Crystal record: Cu2PbTiSe4 (I-4)

Cu2PbTiSe4 was built from Ag2PbGeSe4 (I-4; itself made from AgGaSe2 by substitution) by replacing Ag by Cu, then replacing Ge by Ti.

We optimised the atoms and lattice with plane-wave PBE in GPAW, keeping the symmetry. For comparison we relaxed it with the machine-learned potential PET-OMat-S+D3(BJ).

Computing times, on virtual CPUs of a shared server
Method | k-points | One run
PBE (GPAW) | 6×6×6 | 3.3 min on 2 CPUs
PET-OMat-S+D3(BJ) | n/a | under 1 s on 1 CPU
One run is the wall time to compute the 8-atom cell from scratch, at fixed geometry with those k-points, plus any analysis of its bands, orbitals and charges, which differs between methods.

Spin-orbit coupling is left out of the properties listed below, though the crystal holds Pb. In PBE, the valence edge lies off the points of symmetry and was only roughly located, which at times puts the hole mass 10% or more off.

Property | PBE | PET-OMat-S+D3(BJ)
Band gap (eV) | 0.44 | n/a
Formation energy (eV/atom) | −0.506 | −0.417
Volume per atom (Å³) | 25.75 | 24.55
Harmonic-mean electron mass (m_e) | 1.917 | n/a
Harmonic-mean hole mass (m_e) | 0.57 | n/a

In PBE the gap is indirect; the valence edge is mainly Se p and Cu d; the conduction edge is mainly Ti d.

At 0 K, PET-OMat-S+D3(BJ) finds it unstable against strain.

The crystal is tetragonal (I-4). Its primitive cell in extended XYZ format, in Å:
8
Lattice="0 5.9219 -4.1704 0 5.9219 4.1704 4.1704 -5.9219 0" pbc="T T T"
Ti 0 5.922 0
Se 2.054 4.636 -0.293
Se 0.293 7.207 2.054
Se 2.116 -1.285 0.293
Se 3.877 1.285 -2.054
Cu 0 0 0
Cu 2.085 2.961 -2.085
Pb 2.085 2.961 2.085

Ti has 4 Se at 2.44 Å; Cu has 4 Se at 2.45 to 2.49 Å; Pb has 4 Se at 2.91 Å.